Hg3GaN (Pm-3m)

Hg3GaN was modelled from Zn3GaN (Pm-3m; itself made from Mn3IrN by substitution) by replacing Zn by Cu, then replacing Cu by Hg.

PBEsol: plane-wave DFT (our DFT code), gave the structure
SevenNet-0: machine-learned potential, relaxed for itself
r2SCAN: meta-GGA DFT (VASP), relaxed for itself
LDA: plane-wave DFT (VASP), relaxed for itself

Computing times, on virtual CPUs of a shared Intel Xeon (Granite Rapids) server
Method | k-points | One run
PBEsol (our DFT code) | 10×10×10 | 54 s on 1 CPU
LDA (VASP) | 10×10×10 | not given
r2SCAN (VASP) | 10×10×10 | not given
SevenNet-0 | n/a | under 1 s on 1 CPU
One run is the wall time to compute the 5-atom cell from scratch, at fixed geometry with those k-points, plus any analysis of its bands, orbitals and charges, which differs between methods.

A machine-learned potential finds that this structure, once disturbed, distorts and gains at least 316 meV per atom. The density of states is a broadened average over interpolated bands, and can be 20% or more from the value at the Fermi level itself.

The crystal is cubic (Pm-3m). Its primitive cell in extended XYZ format, in Å:
5
Lattice="4.6856 0 0 0 4.6856 0 0 0 4.6856" pbc="T T T"
N 2.343 2.343 2.343
Hg 0 2.343 2.343
Hg 2.343 2.343 0
Hg 2.343 0 2.343
Ga 0 0 0

Property | Method and value
Formation energy (eV/atom) | PBEsol gives 0.772, SevenNet-0 gives 0.806, LDA gives 0.736
Volume per atom (Å³) | PBEsol gives 20.57, SevenNet-0 gives 22.35, r2SCAN gives 21.70, LDA gives 20.09
Density of states at E_F (states/eV per atom) | PBEsol gives 0.52, r2SCAN gives 0.52, LDA gives 0.50
Highest phonon at Γ (cm⁻¹) | PBEsol gives 296, SevenNet-0 gives 140

It has no band gap in PBEsol.

At 0 K, PBEsol finds almost no stiffness against one strain. In PBEsol it is unstable against its elements.